Tetragonal RuIrGeTa from first principles

RuIrGeTa was built from RuIrGeSi (P4mm; itself made from RuSi by substitution) by replacing Si by Ta.

How was it computed?
VASP relaxed the cell in PBEsol, with PBE PAW potentials (Ge_d, Ru_pv, Ta_pv, Ir), a 500 eV cutoff, Gaussian smearing of 0.1 eV. A copy was also relaxed with the machine-learned potential PET-OMat-S.

Computing times, on virtual CPUs of a shared server
Method | k-points | One run
PBEsol (VASP) | 13×13×6 | 63 s on 1 CPU
r2SCAN (VASP) | 13×13×6 | 2.9 min on 1 CPU
PET-OMat-S | n/a | under 1 s on 1 CPU
One run is the wall time to compute the 4-atom cell from scratch, at fixed geometry with those k-points, plus any analysis of its bands, orbitals and charges, which differs between methods.

The plasma energy is the unscreened one, from the bands' slopes on the Fermi surface, which was sampled on a fine grid of its own, and not on the k-mesh. It is not the plasmon's energy, which is shifted by transitions between bands. Among metals that have been measured, Drude fits to optical data mostly come within 10% of such values for simple and noble metals. They are up to about 40% lower for transition metals and their compounds, and lower still for strongly correlated ones. The mean over directions is a root mean square. Spin-orbit coupling can matter with Ir and Ta: in tests on metals with 5d elements, it lowered the plasma energy by 5% typically and 17% at most. The product ρλ of resistivity and mean free path follows from the Fermi surface alone, which was sampled on a fine grid of its own, and not on the k-mesh. It assumes one mean free path λ for all electrons, and gives neither ρ nor λ by itself. The smaller it is, the less resistivity a thin film's or wire's surfaces add. As a guide to real films it is rough: among metals that have been measured, fits to resistivity against thickness match it for some, and are larger for most, at times tenfold. The mean over directions is a harmonic one. Spin-orbit coupling can matter with Ir and Ta: in tests on W and Pt, it raised ρλ by 10 to 25%.

What does the calculation predict?
Formation energy (eV/atom): PBEsol gives −0.362, PET-OMat-S gives −0.336
Volume per atom (Å³): PBEsol gives 14.61, PET-OMat-S gives 15.09
Drude plasma energy (mean over directions), in eV: PBEsol gives 6.38
Resistivity times mean free path, ρλ (mean over directions), in 10⁻¹⁶ Ω m²: PBEsol gives 8.59

It has no band gap in PBEsol, and the states at the Fermi level are mainly Ta d and Ru d.

What is known of its stability?
At 0 K, PET-OMat-S finds no imaginary vibration in a supercell of 16 atoms.

Where are the atoms?
The crystal is tetragonal (P4mm). Its primitive cell in POSCAR format:
RuIrGeTa
1.0
2.9103 0 0
0 2.9103 0
0 0 6.8997
Ta Ge Ru Ir
1 1 1 1
Direct
0.5 0.5 0.7442
0.5 0.5 0.2614
0 0 0.4708
0 0 0.0235